V5Ru (Cmmm)

V5Ru was modelled from V5Ir (Cmmm) by replacing Ir by Ru.

How was it computed?
We optimised the atoms and lattice with plane-wave r2SCAN, keeping the symmetry. For comparison we relaxed it with the hybrid HSE06.

Computing times, on virtual CPUs of a shared AMD EPYC server
Method | k-points | One run
r2SCAN | 10×10×13 | 59 s on 1 CPU
r2SCAN+SOC | 10×10×13 | 99 s on 2 CPUs
HSE06 | 8×8×11 | 38 s on 8 CPUs
One run is the wall time to compute the 6-atom cell from scratch, at fixed geometry with those k-points, plus any analysis of its bands, orbitals and charges, which differs between methods.

The plasma energy is the unscreened one, from the bands' slopes on the Fermi surface, which was sampled on a fine grid of its own, and not on the k-mesh. It is not the plasmon's energy, which is shifted by transitions between bands. Among metals that have been measured, Drude fits to optical data mostly come within 10% of such values for simple and noble metals. They are up to about 40% lower for transition metals and their compounds, and lower still for strongly correlated ones. The mean over directions is a root mean square. The resistivity is only the part that phonons cause in a perfect, ordered crystal, by the Boltzmann equation with harmonic phonons and no thermal expansion. In tests, half of 74 compounds measured 1.1 to 2 times r2SCAN's value, or 1.2 to 2.1 times PBEsol's, in part from their defects. A quarter measured more, carbides often several times as much, and a few about a third less than was computed. The mean over directions is the inverse of the mean conductivity, and is near a polycrystal's value. HSE06 tends to make a metal's bands too wide and its moments too large, so a GGA is often nearer to measurement.

Where are the atoms?
data_V5Ru
_symmetry_space_group_name_H-M 'Cmmm'
_symmetry_Int_Tables_number 65
_cell_length_a 4.248
_cell_length_b 12.543
_cell_length_c 2.964
_cell_angle_alpha 90
_cell_angle_beta 90
_cell_angle_gamma 90
loop_
_atom_site_label
_atom_site_fract_x
_atom_site_fract_y
_atom_site_fract_z
V1 0 0 0
V2 0 0.3328 0
V3 0 0.1675 0.5
Ru1 0 0.5 0.5

What does the calculation predict?
Method | Formation energy (eV/atom) | Volume per atom (Å³) | Resistivity from phonons at 300 K (mean over directions), in μΩ cm | Drude plasma energy (mean over directions), in eV
r2SCAN | −0.246 | 13.16 | 15.6 | 6.07
HSE06 | −0.303 | 12.95 | n/a | n/a

It has no band gap in r2SCAN, and the states at the Fermi level are mainly V d. It has none in HSE06 either.

What is known of its stability?
At 0 K, r2SCAN finds no imaginary vibration in a supercell of 216 atoms, though the machine-learned potential SevenNet-0 finds it unstable against strain.